SrAs2SeS3 (P1)

SrAs2SeS3 was derived from SrAs2S4 (P1) by replacing 25% of the S by Se in an ordered pattern.

Our DFT code relaxed the cell in r2SCAN, with our DFT code's soft PAW datasets, plane waves to 500 eV, Gaussian smearing of 0.02 eV. That geometry also served for G0W0@HSE06 (VASP). A copy was also relaxed with PBEsol (our DFT code).

Computing times, on virtual CPUs of a shared AMD EPYC server
Method | k-points | One run
r2SCAN (our DFT code) | 5×5×4 | 93 s on 1 CPU
PBEsol (our DFT code) | 5×5×4 | 53 s on 1 CPU
MS-PBEl (VASP) | 5×5×4 | not given
DD-RSH-CAM (VASP) | 3×3×3 | not given
HSE06 (our DFT code) | 3×3×3 | 58 s on 1 CPU
G0W0@HSE06 (VASP) | 2×2×2 | not given
evGW0@r2SCAN (VASP) | 2×2×2 | not given
One run is the wall time to compute the 7-atom cell from scratch, at fixed geometry with those k-points, plus any analysis of its bands, orbitals and charges, which differs between methods. One run of DD-RSH-CAM (VASP) leaves out the run for its permittivity.

The G0W0@HSE06 gap is rough, as its basis and k-mesh aren't fully converged. The formation energy's elemental references include the S8 molecule.

Property | r2SCAN | G0W0@HSE06 | PBEsol
Band gap (eV) | 1.60 | 2.65 | 1.13
Formation energy (eV/atom) | −0.791 | n/a | −0.675
Volume per atom (Å³) | 27.82 | n/a | 26.41
Mean static permittivity | 17.6 | n/a | n/a
Bulk modulus (GPa) | n/a | n/a | 20
Harmonic-mean electron mass (m_e) | 0.389 | n/a | 0.302

In r2SCAN the gap is indirect; the valence edge is mainly S p. The self-consistent evGW0@r2SCAN in the program VASP gives a band gap of 2.61 eV. The cohesive energies that follow leave out zero-point motion and spin-orbit coupling. Auxiliary-field quantum Monte Carlo (AFQMC, in our DFT code with VASP) gives a cohesive energy of 3.50 ± 0.08 eV/atom at the r2SCAN geometry, while PBEsol gives 3.76, r2SCAN gives 3.48, Hartree-Fock gives 1.68 and the RPA on Hartree-Fock's orbitals gives 3.07.

At 0 K, r2SCAN finds no imaginary vibration at the zone centre.

The crystal is triclinic (P1). Its primitive cell in extended XYZ format, in Å:
7
Lattice="0.4002 5.7158 0.0458 1.2417 -1.8217 -5.5365 -6.2163 0.182 0.2373" pbc="T T T"
Se -1.904 -1.484 -4.918
S -1.57 1.339 -2.586
S 0.777 0.969 -5.157
S -4.99 3.974 -2.313
As -1.401 0.95 -4.824
As -0.925 3.592 -2.453
Sr 0.345 5.632 -0.101

Sr has 1 As at 3.36, 5 S at 2.95 to 3.20 and 2 Se at 3.18 to 3.21 Å.